Computed properties of HfMoS4 (C2/c)

HfMoS4 was built from HfZrS4 (C2/c; itself made from HfS2 by substitution) by replacing Zr by Mo.

r2SCAN+rVV10: meta-GGA DFT (our DFT code), gave the structure
rVV10: plane-wave DFT (our DFT code), relaxed for itself
LDA: plane-wave DFT (VASP), at the r2SCAN+rVV10 geometry

Computing times, on virtual CPUs of a shared AMD EPYC server
Method | k-points | One run
r2SCAN+rVV10 (our DFT code) | 5×5×5 | 76 s on 1 CPU
rVV10 (our DFT code) | 5×5×5 | 49 s on 1 CPU
LDA (VASP) | 5×5×5 | not given
r2SCAN (our DFT code) | 5×5×5 | 68 s on 1 CPU
HSE06 (our DFT code) | 3×3×3 | 60 s on 2 CPUs
One run is the wall time to compute the 12-atom cell from scratch, at fixed geometry with those k-points, plus any analysis of its bands, orbitals and charges, which differs between methods.

A machine-learned potential finds that this structure, once disturbed, distorts and gains at least 24 meV per atom. The formation energy's elemental references include the S8 molecule. The density of states is a broadened average over interpolated bands, and can be 20% or more from the value at the Fermi level itself.

The crystal is monoclinic, C2/c (No. 15), with a = 11.793 Å, b = 6.966 Å, c = 5.866 Å, β = 91.2°. Its sites are S 8f (0.3746, 0.134, 0.086), 8f (0.1281, 0.119, 0.424); Mo 4e (0, 0.093, 3/4); Hf 4e (0, 0.380, 1/4).

At 0 K, r2SCAN+rVV10 finds it unstable, with imaginary vibration at the zone centre (down to 134i cm⁻¹).

Method | Formation energy (eV/atom) | Volume per atom (Å³) | Density of states within 0.4 eV of E_F (states/eV per atom) | Highest phonon at Γ (cm⁻¹)
r2SCAN+rVV10 | −1.251 | 20.07 | 0.43 | 395
rVV10 | −1.138 | 20.46 | 0.51 | 369
LDA | n/a | n/a | 0.48 | n/a

It has no band gap in r2SCAN+rVV10, and the states at the Fermi level are mainly Mo d and S p.